Computed properties of Cs2HgClBr3 (Immm)

The starting structure is a calculated one from the Alexandria database (agm004759952).

How was it computed?
Our DFT code relaxed the cell in r2SCAN, with our DFT code's soft PAW datasets, plane waves to 500 eV, Gaussian smearing of 0.02 eV. That geometry also served for the hybrid HSE06 (our DFT code). A copy was also relaxed with PBEsol (our DFT code) and r2SCAN+rVV10+SOC (our DFT code).

Computing times, on virtual CPUs of a shared AMD EPYC server
Method | k-points | One run
r2SCAN (our DFT code) | 5×5×5 | 64 s on 1 CPU
PBEsol (our DFT code) | 5×5×5 | 29 s on 1 CPU
r2SCAN+rVV10+SOC (our DFT code) | 5×5×5 | 69 s on 2 CPUs
TASK (GPAW) | 5×5×5 | not given
DD-r2SCANH (VASP) | 3×3×3 | not given
HSE06 (our DFT code) | 3×3×3 | 54 s on 1 CPU
One run is the wall time to compute the 7-atom cell from scratch, at fixed geometry with those k-points, plus any analysis of its bands, orbitals and charges, which differs between methods. One run of DD-r2SCANH (VASP) leaves out the run for its permittivity.

The formation energy's elemental references include the Br2 molecule.

Where are the atoms?
data_Cs2HgClBr3
_symmetry_space_group_name_H-M 'Immm'
_symmetry_Int_Tables_number 71
_cell_length_a 5.522
_cell_length_b 5.614
_cell_length_c 17.555
_cell_angle_alpha 90
_cell_angle_beta 90
_cell_angle_gamma 90
loop_
_atom_site_label
_atom_site_fract_x
_atom_site_fract_y
_atom_site_fract_z
Cl1 0.5 0 0
Br1 0 0.5 0
Br2 0 0 0.1561
Cs1 0 0 0.3644
Hg1 0 0 0

Hg has 4 Br at 2.74 to 2.81 and 2 Cl at 2.76 Å.

What is known of its stability?
At 0 K, r2SCAN finds no imaginary vibration at the zone centre.

What does the calculation predict?
Property | r2SCAN | HSE06 | PBEsol | r2SCAN+rVV10+SOC
Band gap (eV) | 1.60 | 2.18 | 1.19 | 1.43
Formation energy (eV/atom) | −1.582 | n/a | −1.415 | −1.649
Volume per atom (Å³) | 38.87 | n/a | 37.29 | 37.32
Mean static permittivity | 10.1 | n/a | 11.9 | n/a
Bulk modulus (GPa) | n/a | n/a | 16 | n/a
Harmonic-mean electron mass (m_e) | 0.560 | n/a | 0.534 | 0.529

In r2SCAN the gap is indirect; the conduction edge is mainly Hg s and Br p. The hybrid DD-r2SCANH in the program VASP disagrees on the band gap, giving 3.38 eV.